Relaxed structures: TaPtSe3Te

Superlattices of TaPtSe3Te and NbPtSe3Te were built with (0001) interfaces. Each has n planes of Ta and then n of Nb, and n was varied. Indices refer to the conventional cell of the ordered crystal (P3m1). Each stands free: its atoms and lattice relaxed, so the two kinds of layer share one in-plane lattice. The two pure crystals are given unstrained, in the same structure.

TaPtSe3Te (P3m1), relaxed in rVV10:
{"group": "P3m1", "cell": {"a": 3.729, "c": 12.093}, "sites": [["Pt", "1a", 0, 0, 0.507], ["Se", "1b", "1/3", "2/3", 0.6201], ["Se", "1c", "2/3", "1/3", 0.394], ["Se", "1c", "2/3", "1/3", 0.8561], ["Ta", "1a", 0, 0, 0.9845], ["Te", "1b", "1/3", "2/3", 0.1383]]}

TaNbPt2Se6Te2 (P3m1), 1 + 1 superlattice, relaxed in rVV10:
{"group": "P3m1", "cell": {"a": 3.725, "c": 24.16}, "sites": [["Nb", "1a", 0, 0, 0.4915], ["Pt", "1a", 0, 0, 0.2544], ["Pt", "1a", 0, 0, 0.753], ["Se", "1b", "1/3", "2/3", 0.3111], ["Se", "1b", "1/3", "2/3", 0.8098], ["Se", "1c", "2/3", "1/3", 0.1978], ["Se", "1c", "2/3", "1/3", 0.4268], ["Se", "1c", "2/3", "1/3", 0.6964], ["Se", "1c", "2/3", "1/3", 0.9279], ["Ta", "1a", 0, 0, 0.9922], ["Te", "1b", "1/3", "2/3", 0.0696], ["Te", "1b", "1/3", "2/3", 0.5695]]}

TaNbPt2Se6Te2 (P3m1), 2 + 2 superlattice, relaxed in r2SCAN+D3(BJ):
{"group": "P3m1", "cell": {"a": 3.652, "c": 48.47}, "sites": [["Nb", "1a", 0, 0, 0.2459], ["Nb", "1a", 0, 0, 0.4952], ["Pt", "1a", 0, 0, 0.1278], ["Pt", "1a", 0, 0, 0.3771], ["Pt", "1a", 0, 0, 0.6264], ["Pt", "1a", 0, 0, 0.8771], ["Se", "1b", "1/3", "2/3", 0.1554], ["Se", "1b", "1/3", "2/3", 0.4047], ["Se", "1b", "1/3", "2/3", 0.654], ["Se", "1b", "1/3", "2/3", 0.9047], ["Se", "1c", "2/3", "1/3", 0.1002], ["Se", "1c", "2/3", "1/3", 0.2141], ["Se", "1c", "2/3", "1/3", 0.3494], ["Se", "1c", "2/3", "1/3", 0.4634], ["Se", "1c", "2/3", "1/3", 0.5988], ["Se", "1c", "2/3", "1/3", 0.7141], ["Se", "1c", "2/3", "1/3", 0.8495], ["Se", "1c", "2/3", "1/3", 0.9647], ["Ta", "1a", 0, 0, 0.7456], ["Ta", "1a", 0, 0, 0.9963], ["Te", "1b", "1/3", "2/3", 0.0343], ["Te", "1b", "1/3", "2/3", 0.2842], ["Te", "1b", "1/3", "2/3", 0.5335], ["Te", "1b", "1/3", "2/3", 0.7836]]}

TaNbPt2Se6Te2 (P3m1), 2 + 2 superlattice, relaxed in rVV10:
{"group": "P3m1", "cell": {"a": 3.725, "c": 48.319}, "sites": [["Nb", "1a", 0, 0, 0.2461], ["Nb", "1a", 0, 0, 0.4954], ["Pt", "1a", 0, 0, 0.1276], ["Pt", "1a", 0, 0, 0.3768], ["Pt", "1a", 0, 0, 0.6262], ["Pt", "1a", 0, 0, 0.8769], ["Se", "1b", "1/3", "2/3", 0.1559], ["Se", "1b", "1/3", "2/3", 0.4052], ["Se", "1b", "1/3", "2/3", 0.6545], ["Se", "1b", "1/3", "2/3", 0.9052], ["Se", "1c", "2/3", "1/3", 0.0992], ["Se", "1c", "2/3", "1/3", 0.2137], ["Se", "1c", "2/3", "1/3", 0.3485], ["Se", "1c", "2/3", "1/3", 0.4631], ["Se", "1c", "2/3", "1/3", 0.5979], ["Se", "1c", "2/3", "1/3", 0.7136], ["Se", "1c", "2/3", "1/3", 0.8486], ["Se", "1c", "2/3", "1/3", 0.9643], ["Ta", "1a", 0, 0, 0.7458], ["Ta", "1a", 0, 0, 0.9965], ["Te", "1b", "1/3", "2/3", 0.0351], ["Te", "1b", "1/3", "2/3", 0.2851], ["Te", "1b", "1/3", "2/3", 0.5344], ["Te", "1b", "1/3", "2/3", 0.7844]]}

NbPtSe3Te (P3m1), relaxed in r2SCAN+D3(BJ):
{"group": "P3m1", "cell": {"a": 3.654, "c": 12.072}, "sites": [["Nb", "1a", 0, 0, 0.9828], ["Pt", "1a", 0, 0, 0.5086], ["Se", "1b", "1/3", "2/3", 0.6194], ["Se", "1c", "2/3", "1/3", 0.3978], ["Se", "1c", "2/3", "1/3", 0.855], ["Te", "1b", "1/3", "2/3", 0.1365]]}

NbPtSe3Te (P3m1), relaxed in rVV10:
{"group": "P3m1", "cell": {"a": 3.726, "c": 12.038}, "sites": [["Nb", "1a", 0, 0, 0.9836], ["Pt", "1a", 0, 0, 0.5076], ["Se", "1b", "1/3", "2/3", 0.6213], ["Se", "1c", "2/3", "1/3", 0.394], ["Se", "1c", "2/3", "1/3", 0.8537], ["Te", "1b", "1/3", "2/3", 0.1398]]}
